Relaxed structures: Cd2Sc3InO8

Biaxial strain was applied to Cd2Sc3InO8 in the (0001) plane. Positive strain is tensile. Indices refer to the conventional cell of the ordered crystal (R-3m). On the cubic axes of the simpler crystal in which Sc and In aren't told apart, (0001) is of the type {111}. The atoms and the rest of the lattice relaxed, so that the only stress is the imposed one.

Cd2Sc3InO8 (R-3m), relaxed in r2SCAN+D3(BJ):
{"group": "R-3m", "cell": {"a": 6.373, "c": 15.676}, "sites": [["Cd", "6c", 0, 0, 0.1262], ["In", "3b", 0, 0, 0.5], ["O", "6c", 0, 0, 0.2659], ["O", "18h", 0.0353, 0.5177, 0.2573], ["Sc", "9e", 0, 0.5, 0]]}

Cd2Sc3InO8 (R-3m), -1.2% biaxial strain in the (0001) plane, relaxed in r2SCAN:
{"group": "R-3m", "cell": {"a": 6.316, "c": 15.878}, "sites": [["Cd", "6c", 0, 0, 0.1282], ["In", "3b", 0, 0, 0.5], ["O", "6c", 0, 0, 0.2662], ["O", "18h", 0.0349, 0.5174, 0.2572], ["Sc", "9e", 0, 0.5, 0]]}

Cd2Sc3InO8 (R-3m), -1.2% biaxial strain in the (0001) plane, relaxed in PBEsol:
{"group": "R-3m", "cell": {"a": 6.293, "c": 15.822}, "sites": [["Cd", "6c", 0, 0, 0.1285], ["In", "3b", 0, 0, 0.5], ["O", "6c", 0, 0, 0.2663], ["O", "18h", 0.0338, 0.5169, 0.2575], ["Sc", "9e", 0, 0.5, 0]]}

Cd2Sc3InO8 (R-3m), -1.2% biaxial strain in the (0001) plane, relaxed in r2SCAN+D3(BJ):
{"group": "R-3m", "cell": {"a": 6.296, "c": 15.834}, "sites": [["Cd", "6c", 0, 0, 0.1283], ["In", "3b", 0, 0, 0.5], ["O", "6c", 0, 0, 0.2661], ["O", "18h", 0.0345, 0.5172, 0.2572], ["Sc", "9e", 0, 0.5, 0]]}

Cd2Sc3InO8 (R-3m), -2.4% biaxial strain in the (0001) plane, relaxed in r2SCAN:
{"group": "R-3m", "cell": {"a": 6.239, "c": 16.034}, "sites": [["Cd", "6c", 0, 0, 0.1303], ["In", "3b", 0, 0, 0.5], ["O", "6c", 0, 0, 0.2664], ["O", "18h", 0.0339, 0.517, 0.257], ["Sc", "9e", 0, 0.5, 0]]}

Cd2Sc3InO8 (R-3m), -2.4% biaxial strain in the (0001) plane, relaxed in PBEsol:
{"group": "R-3m", "cell": {"a": 6.216, "c": 15.98}, "sites": [["Cd", "6c", 0, 0, 0.1305], ["In", "3b", 0, 0, 0.5], ["O", "6c", 0, 0, 0.2664], ["O", "18h", 0.0329, 0.5165, 0.2573], ["Sc", "9e", 0, 0.5, 0]]}

Cd2Sc3InO8 (R-3m), -2.4% biaxial strain in the (0001) plane, relaxed in r2SCAN+D3(BJ):
{"group": "R-3m", "cell": {"a": 6.22, "c": 15.992}, "sites": [["Cd", "6c", 0, 0, 0.1305], ["In", "3b", 0, 0, 0.5], ["O", "6c", 0, 0, 0.2663], ["O", "18h", 0.0336, 0.5168, 0.257], ["Sc", "9e", 0, 0.5, 0]]}

Cd2Sc3InO8 (R-3m), -3.6% biaxial strain in the (0001) plane, relaxed in r2SCAN:
{"group": "R-3m", "cell": {"a": 6.162, "c": 16.19}, "sites": [["Cd", "6c", 0, 0, 0.1324], ["In", "3b", 0, 0, 0.5], ["O", "6c", 0, 0, 0.2665], ["O", "18h", 0.0329, 0.5165, 0.2569], ["Sc", "9e", 0, 0.5, 0]]}

Cd2Sc3InO8 (R-3m), -3.6% biaxial strain in the (0001) plane, relaxed in PBEsol:
{"group": "R-3m", "cell": {"a": 6.14, "c": 16.138}, "sites": [["Cd", "6c", 0, 0, 0.1327], ["In", "3b", 0, 0, 0.5], ["O", "6c", 0, 0, 0.2665], ["O", "18h", 0.0319, 0.516, 0.2572], ["Sc", "9e", 0, 0.5, 0]]}

Cd2Sc3InO8 (R-3m), -3.6% biaxial strain in the (0001) plane, relaxed in r2SCAN+D3(BJ):
{"group": "R-3m", "cell": {"a": 6.144, "c": 16.15}, "sites": [["Cd", "6c", 0, 0, 0.1327], ["In", "3b", 0, 0, 0.5], ["O", "6c", 0, 0, 0.2665], ["O", "18h", 0.0325, 0.5163, 0.2568], ["Sc", "9e", 0, 0.5, 0]]}

Cd2Sc3InO8 (R-3m), -3.6% biaxial strain in the (0001) plane, other dimensions held, relaxed in r2SCAN:
{"group": "R-3m", "cell": {"a": 6.162, "c": 15.723}, "sites": [["Cd", "6c", 0, 0, 0.1304], ["In", "3b", 0, 0, 0.5], ["O", "6c", 0, 0, 0.2659], ["O", "18h", 0.0323, 0.5161, 0.257], ["Sc", "9e", 0, 0.5, 0]]}

Cd2Sc3InO8 (R-3m), -3.6% biaxial strain in the (0001) plane, other dimensions held, relaxed in PBEsol:
{"group": "R-3m", "cell": {"a": 6.14, "c": 15.665}, "sites": [["Cd", "6c", 0, 0, 0.1307], ["In", "3b", 0, 0, 0.5], ["O", "6c", 0, 0, 0.2659], ["O", "18h", 0.0312, 0.5156, 0.2573], ["Sc", "9e", 0, 0.5, 0]]}

Cd2Sc3InO8 (R-3m), -3.6% biaxial strain in the (0001) plane, other dimensions held, relaxed in r2SCAN+D3(BJ):
{"group": "R-3m", "cell": {"a": 6.144, "c": 15.676}, "sites": [["Cd", "6c", 0, 0, 0.1305], ["In", "3b", 0, 0, 0.5], ["O", "6c", 0, 0, 0.2658], ["O", "18h", 0.0319, 0.516, 0.2569], ["Sc", "9e", 0, 0.5, 0]]}
